Relaxed structures: HfZrO4

In HfZrO4, one Zr atom in 4 was replaced by Sc or Ti. All runs used one cell of 24 atoms, in which the atoms and the lattice relaxed.

Sc substituting for Zr in HfZrO4 (Pmn21), 1 in 4, spin-polarized, relaxed in r2SCAN (VASP):
24
Lattice="3.2274 -0.004 4.8456 -3.2274 -0.004 4.8456 0 -9.701 0.008" pbc="T T T"
Hf 0 -1.198 0.001
O 0 -7.572 1.495
O 0 -2.658 1.469
O 0 -9.45 3.372
O 0 -4.564 3.37
O -1.629 -7.042 3.887
O 1.629 -7.042 3.887
O -1.614 -2.136 3.918
O 1.614 -2.136 3.918
Sc 0 -6.086 4.848
Hf 0 -1.202 4.848
O -1.628 -5.124 5.803
O 1.628 -5.124 5.803
O -1.615 -0.262 5.788
O 1.615 -0.262 5.788
O 0 -7.585 6.345
O 0 -2.664 6.317
Hf -1.606 -8.482 7.284
Hf 1.606 -8.482 7.284
Zr -1.621 -3.662 7.259
Zr 1.621 -3.662 7.259
O 0 -9.457 8.218
O 0 -4.577 8.224
Zr 0 -6.088 9.694

Sc substituting for Zr in HfZrO4 (Pmn21), 1 in 4, spin-polarized, relaxed in PBEsol (VASP):
24
Lattice="3.2148 -0.004 4.8341 -3.2148 -0.004 4.8341 0 -9.6756 0.008" pbc="T T T"
Hf 0 -1.198 0.001
O 0 -7.545 1.49
O 0 -2.653 1.471
Zr -1.599 -3.651 2.408
Zr 1.599 -3.651 2.408
O 0 -9.427 3.36
O 0 -4.557 3.361
O -1.62 -7.021 3.883
O 1.62 -7.021 3.883
O -1.608 -2.139 3.908
O 1.608 -2.139 3.908
Sc 0 -6.066 4.837
Hf 0 -1.202 4.836
O -1.618 -5.109 5.786
O 1.618 -5.109 5.786
O -1.609 -0.258 5.772
O 1.609 -0.258 5.772
O 0 -7.556 6.328
O 0 -2.658 6.308
Hf -1.6 -8.457 7.267
Hf 1.6 -8.457 7.267
O 0 -9.434 8.196
O 0 -4.569 8.204
Zr 0 -6.068 9.672

Ti substituting for Zr in HfZrO4 (Pmn21), 1 in 4, relaxed in r2SCAN (VASP):
24
Lattice="3.1991 0.0028 4.8052 -3.1991 0.0028 4.8052 0 -9.6238 -0.0055" pbc="T T T"
Hf 0 -1.185 0
O 0 -2.699 1.432
O 0 -7.493 1.454
Hf -1.598 -8.394 2.399
Hf 1.598 -8.394 2.399
Zr -1.599 -3.634 2.401
Zr 1.599 -3.634 2.401
O 0 -9.359 3.318
O 0 -4.621 3.359
O -1.51 -6.942 3.884
O 1.51 -6.942 3.884
O -1.601 -2.12 3.869
O 1.601 -2.12 3.869
Ti 0 -6.024 4.811
Hf 0 -1.183 4.805
O -1.506 -5.117 5.706
O 1.506 -5.117 5.706
O -1.6 -0.246 5.751
O 1.6 -0.246 5.751
O 0 -7.421 6.256
O 0 -2.653 6.269
O 0 -9.306 8.157
O 0 -4.543 8.169
Zr 0 -6.034 9.599

Ti substituting for Zr in HfZrO4 (Pmn21), 1 in 4, relaxed in PBEsol (VASP):
24
Lattice="3.1867 0.002 4.7953 -3.1867 0.002 4.7953 0 -9.6047 -0.004" pbc="T T T"
Hf 0 -1.185 0
O 0 -2.697 1.431
O 0 -7.473 1.451
Hf -1.592 -8.374 2.396
Hf 1.592 -8.374 2.396
Zr -1.592 -3.629 2.396
Zr 1.592 -3.629 2.396
O 0 -9.339 3.314
O 0 -4.613 3.352
O -1.503 -6.925 3.88
O 1.503 -6.925 3.88
O -1.595 -2.12 3.857
O 1.595 -2.12 3.857
Ti 0 -6.009 4.804
Hf 0 -1.185 4.795
O -1.5 -5.107 5.694
O 1.5 -5.107 5.694
O -1.593 -0.248 5.74
O 1.593 -0.248 5.74
O 0 -7.403 6.244
O 0 -2.654 6.256
O 0 -9.288 8.144
O 0 -4.537 8.151
Zr 0 -6.022 9.579
